Relaxed structures: CoGe

The amount of Cu in CoGe was varied, by putting it in place of one Co atom in cells of 32, 16 and 8 atoms. In each cell the atoms and the lattice relaxed.

Cu substituting for Co in CoGe (P213), 6.25% Cu, relaxed in PBE (VASP):
{"group": "R3", "cell": {"a": 13.134, "c": 8.073}, "sites": [["Co", "9b", 0.0009, 0.499, 0.1147], ["Co", "9b", 0.0077, 0.1304, 0.6284], ["Co", "9b", 0.0089, 0.6293, 0.6303], ["Co", "9b", 0.039, 0.2092, 0.9639], ["Co", "9b", 0.1772, 0.4648, 0.9621], ["Cu", "3a", 0, 0, 0.1044], ["Ge", "3a", 0, 0, 0.4138], ["Ge", "9b", 0.0527, 0.3559, 0.1966], ["Ge", "9b", 0.0558, 0.854, 0.2007], ["Ge", "9b", 0.1401, 0.1162, 0.8557], ["Ge", "9b", 0.1428, 0.6955, 0.1965], ["Ge", "9b", 0.1672, 0.3352, 0.745]]}

Cu substituting for Co in CoGe (P213), 12.5% Cu, spin-polarized, relaxed in PBE (VASP):
{"group": "R3", "cell": {"a": 6.59, "c": 16.209}, "sites": [["Co", "3a", 0, 0, 0.5673], ["Co", "9b", 0.0822, 0.4122, 0.4758], ["Co", "9b", 0.0929, 0.398, 0.9774], ["Cu", "3a", 0, 0, 0.0722], ["Ge", "3a", 0, 0, 0.4188], ["Ge", "3a", 0, 0, 0.917], ["Ge", "9b", 0.0379, 0.7735, 0.6918], ["Ge", "9b", 0.0496, 0.7698, 0.1966]]}

Cu substituting for Co in CoGe (P213), 25% Cu, relaxed in PBE (VASP):
{"group": "R3", "cell": {"a": 6.633, "c": 8.171}, "sites": [["Co", "9b", 0.0839, 0.6833, 0.5478], ["Cu", "3a", 0, 0, 0.3589], ["Ge", "3a", 0, 0, 0.6678], ["Ge", "9b", 0.0391, 0.2699, 0.1099]]}

Cu substituting for Co in CoGe (P213), 25% Cu, relaxed in MS2 (GPAW):
{"group": "R3", "cell": {"a": 6.52, "c": 8.025}, "sites": [["Co", "9b", 0.0857, 0.6866, 0.5478], ["Cu", "3a", 0, 0, 0.3576], ["Ge", "3a", 0, 0, 0.6664], ["Ge", "9b", 0.0389, 0.2703, 0.1108]]}
